Relaxed structures: InGa2Al3N6

One point defect at a time was put into InGa2Al3N6: Al vacancy (site 1 of 3); Al vacancy (site 2 of 3); Al vacancy (site 3 of 3). The perfect cell has 36 atoms. Its lattice was held, and the atoms relaxed.

InGa2Al3N6 (Cm), relaxed in r2SCAN (VASP):
{"group": "Cm", "cell": {"a": 11.786, "b": 3.195, "c": 7.596, "beta": 104.92}, "sites": [["Al", "2a", 0.0531, 0, 0.616], ["Al", "2a", 0.1094, 0, 0.2169], ["Al", "2a", 0.4493, 0, 0.8918], ["Ga", "2a", 0.2207, 0.5, 0.9491], ["Ga", "2a", 0.3944, 0, 0.2709], ["In", "2a", 0.2767, 0.5, 0.5551], ["N", "2a", 0.0923, 0.5, 0.0756], ["N", "2a", 0.1384, 0.5, 0.6885], ["N", "2a", 0.2598, 0, 0.3712], ["N", "2a", 0.3221, 0, 0.0061], ["N", "2a", 0.4408, 0.5, 0.7541], ["N", "2a", 0.493, 0.5, 0.3547]]}

InGa2Al3N6 (Cm), relaxed in PBEsol (Quantum ESPRESSO):
{"group": "Cm", "cell": {"a": 11.784, "b": 3.197, "c": 7.598, "beta": 104.97}, "sites": [["Al", "2a", 0.053, 0, 0.6156], ["Al", "2a", 0.1095, 0, 0.2167], ["Al", "2a", 0.4489, 0, 0.8916], ["Ga", "2a", 0.2209, 0.5, 0.9493], ["Ga", "2a", 0.3946, 0, 0.2709], ["In", "2a", 0.2765, 0.5, 0.5552], ["N", "2a", 0.0927, 0.5, 0.0752], ["N", "2a", 0.1388, 0.5, 0.6892], ["N", "2a", 0.2604, 0, 0.3719], ["N", "2a", 0.3217, 0, 0.0067], ["N", "2a", 0.4404, 0.5, 0.7537], ["N", "2a", 0.4927, 0.5, 0.354]]}

A neutral Al vacancy (site 1 of 3) in InGa2Al3N6 (Cm), 36-atom cell, spin-polarized, relaxed in r2SCAN (VASP):
35
Lattice="-5.8932 -4.7922 -0.0155 5.8932 -4.7922 0.0155 -1.9754 0 7.3347" pbc="T T T"
N 3.806 -6.39 0.041
N -2.099 -4.797 0.051
N 3.794 -3.19 0.067
N 0.985 -8.201 0.424
N 0.985 -4.578 0.424
N 0.941 -1.597 0.551
Al -5.021 -4.829 1.606
Al 0.872 -3.158 1.622
Ga -1.775 -8.014 1.978
Ga -1.775 -4.765 1.978
Ga -1.754 -1.597 1.959
N 5.128 -4.792 2.621
N -0.765 -3.195 2.605
N 2.415 -6.39 2.739
N -3.559 -4.801 2.727
N 2.334 -3.185 2.742
N -1.05 -6.39 2.758
In 2.132 -4.81 4.036
In -3.762 -3.176 4.02
In -3.71 -6.39 4.085
Al -6.49 -4.79 4.511
Al -0.597 -3.197 4.526
Al -0.595 -6.39 4.602
N 0.278 -7.988 5.06
N 0.278 -4.791 5.06
N 0.272 -1.597 5.063
N 3.688 -4.786 5.526
N -2.205 -3.201 5.511
N -2.197 -6.39 5.574
Al -2.385 -7.984 6.538
Al -2.385 -4.795 6.538
Al -2.346 -1.597 6.518
Ga -5.164 -6.39 6.963
Ga 0.76 -4.801 6.972
Ga -5.133 -3.186 6.956

A neutral Al vacancy (site 1 of 3) in InGa2Al3N6 (Cm), 36-atom cell, spin-polarized, relaxed in PBEsol (Quantum ESPRESSO):
35
Lattice="-5.892 -4.7948 -0.0125 5.892 -4.7948 0.0125 -1.9786 0 7.3355" pbc="T T T"
N 3.794 -6.393 0.043
N -2.106 -4.799 0.055
N 3.786 -3.192 0.068
N 0.985 -8.203 0.425
N 0.985 -4.583 0.425
N 0.946 -1.598 0.545
Al -5.02 -4.827 1.601
Al 0.872 -3.165 1.614
Ga -1.764 -8.008 1.978
Ga -1.764 -4.778 1.978
Ga -1.741 -1.598 1.955
N 5.122 -4.794 2.613
N -0.77 -3.197 2.601
N -1.049 -6.393 2.749
N -3.553 -4.8 2.73
N 2.339 -3.191 2.743
N 2.437 -6.393 2.759
In 2.123 -4.805 4.043
In -3.769 -3.186 4.031
In -3.708 -6.393 4.084
Al -6.491 -4.795 4.511
Al -0.599 -3.197 4.523
Al -0.603 -6.393 4.589
N 0.276 -7.993 5.063
N 0.276 -4.793 5.063
N 0.276 -1.598 5.064
N 3.678 -4.791 5.518
N -2.214 -3.2 5.506
N -2.205 -6.393 5.573
Al -2.387 -7.989 6.544
Al -2.387 -4.797 6.544
Al -2.356 -1.598 6.519
Ga -5.162 -6.393 6.964
Ga 0.744 -4.799 6.978
Ga -5.148 -3.192 6.966

A neutral Al vacancy (site 2 of 3) in InGa2Al3N6 (Cm), 36-atom cell, spin-polarized, relaxed in r2SCAN (VASP):
35
Lattice="-5.8932 -4.7922 -0.0155 5.8932 -4.7922 0.0155 -1.9754 0 7.3347" pbc="T T T"
N -2.096 -4.781 0.042
N 3.785 -6.39 0.07
N 3.797 -3.206 0.057
N 0.965 -8.016 0.563
N 0.965 -4.763 0.563
N 0.952 -1.597 0.552
Al 0.898 -6.39 1.531
Al -5.019 -4.806 1.588
Al 0.874 -3.181 1.603
Ga -1.798 -8.027 1.986
Ga -1.798 -4.752 1.986
Ga -1.783 -1.597 1.986
N -0.827 -6.39 2.288
N 5.11 -4.804 2.611
N -0.783 -3.183 2.595
N 2.316 -6.39 2.72
N -3.562 -4.781 2.733
N 2.331 -3.206 2.748
In -3.656 -6.39 4.07
In 2.106 -4.82 4.08
In -3.788 -3.167 4.065
Al -6.522 -4.83 4.49
Al -0.629 -3.157 4.505
N 0.297 -1.597 5.039
N 0.33 -8.174 5.141
N 0.33 -4.605 5.141
N 3.68 -4.817 5.528
N -2.213 -3.17 5.513
N -2.316 -6.39 5.682
Al -2.364 -1.597 6.544
Al -2.329 -8.038 6.554
Al -2.329 -4.741 6.554
Ga -5.142 -6.39 6.935
Ga 0.733 -4.798 6.992
Ga -5.16 -3.189 6.976

A neutral Al vacancy (site 2 of 3) in InGa2Al3N6 (Cm), 36-atom cell, spin-polarized, relaxed in PBEsol (Quantum ESPRESSO):
35
Lattice="-5.892 -4.7948 -0.0125 5.892 -4.7948 0.0125 -1.9786 0 7.3355" pbc="T T T"
N -2.102 -4.785 0.044
N 3.779 -6.393 0.072
N 3.79 -3.207 0.057
N 0.96 -1.598 0.547
N 0.972 -8.022 0.561
N 0.972 -4.764 0.561
Al 0.888 -6.393 1.532
Al -5.017 -4.809 1.59
Al 0.875 -3.182 1.602
Ga -1.792 -8.022 1.991
Ga -1.792 -4.764 1.991
Ga -1.783 -1.598 1.986
N -0.832 -6.393 2.288
N 5.104 -4.807 2.601
N -0.788 -3.185 2.588
N 2.319 -6.393 2.724
N -3.556 -4.784 2.741
N 2.336 -3.207 2.753
In -3.654 -6.393 4.078
In 2.094 -4.823 4.082
In -3.798 -3.169 4.07
Al -6.523 -4.83 4.488
Al -0.631 -3.161 4.501
N 0.299 -1.598 5.042
N 0.328 -8.176 5.144
N 0.328 -4.61 5.144
N 3.671 -4.821 5.521
N -2.221 -3.17 5.509
N -2.318 -6.393 5.683
Al -2.369 -1.598 6.543
Al -2.331 -8.041 6.551
Al -2.331 -4.745 6.551
Ga -5.142 -6.393 6.937
Ga 0.728 -4.803 6.989
Ga -5.164 -3.188 6.976

A neutral Al vacancy (site 3 of 3) in InGa2Al3N6 (Cm), 36-atom cell, spin-polarized, relaxed in r2SCAN (VASP):
35
Lattice="-5.8932 -4.7922 -0.0155 5.8932 -4.7922 0.0155 -1.9754 0 7.3347" pbc="T T T"
N -2.118 -4.794 0.043
N 3.776 -3.193 0.059
N 3.543 -6.39 0.182
N 0.921 -7.981 0.561
N 0.921 -4.799 0.561
N 1.108 -1.597 0.701
Al 0.866 -6.39 1.596
Al -5.048 -4.755 1.581
Al 0.846 -3.232 1.596
Ga -1.794 -7.987 1.986
Ga -1.794 -4.792 1.986
Ga -1.734 -1.597 1.997
N -0.789 -6.39 2.603
N 5.115 -4.786 2.605
N -0.778 -3.201 2.589
N 2.344 -6.39 2.718
N -3.577 -4.783 2.714
N 2.317 -3.204 2.73
In -3.708 -6.39 4.058
In 2.183 -4.817 4.093
In -3.71 -3.17 4.077
Al -0.594 -6.39 4.525
Al -6.454 -4.795 4.488
Al -0.561 -3.192 4.504
N 0.291 -7.981 5.042
N 0.291 -4.798 5.042
N 0.283 -1.597 5.044
N 3.742 -4.6 5.431
N -2.151 -3.387 5.415
N -2.186 -6.39 5.538
Al -2.38 -7.971 6.567
Al -2.38 -4.808 6.567
Ga -5.163 -6.39 6.926
Ga 0.697 -4.752 6.949
Ga -5.196 -3.235 6.933

A neutral Al vacancy (site 3 of 3) in InGa2Al3N6 (Cm), 36-atom cell, spin-polarized, relaxed in PBEsol (Quantum ESPRESSO):
35
Lattice="-5.892 -4.7948 -0.0125 5.892 -4.7948 0.0125 -1.9786 0 7.3355" pbc="T T T"
N -2.124 -4.795 0.049
N 3.768 -3.196 0.062
N 3.535 -6.393 0.186
N 0.923 -7.986 0.559
N 0.923 -4.8 0.559
N 1.108 -1.598 0.696
Al 0.869 -6.393 1.591
Al -5.048 -4.766 1.576
Al 0.844 -3.226 1.588
Ga -1.789 -7.992 1.984
Ga -1.789 -4.794 1.984
Ga -1.734 -1.598 1.989
N -0.792 -6.393 2.598
N 5.109 -4.789 2.597
N -0.783 -3.202 2.585
N 2.346 -6.393 2.726
N -3.57 -4.787 2.72
N 2.322 -3.204 2.732
In -3.712 -6.393 4.062
In 2.181 -4.817 4.096
In -3.711 -3.174 4.084
Al -0.597 -6.393 4.52
Al -6.455 -4.799 4.487
Al -0.563 -3.193 4.5
N 0.291 -7.985 5.047
N 0.291 -4.801 5.047
N 0.287 -1.598 5.049
N 3.736 -4.603 5.427
N -2.156 -3.388 5.414
N -2.192 -6.393 5.535
Al -2.388 -7.977 6.567
Al -2.388 -4.809 6.567
Ga -5.172 -6.393 6.938
Ga -5.195 -3.23 6.942
Ga 0.697 -4.762 6.955
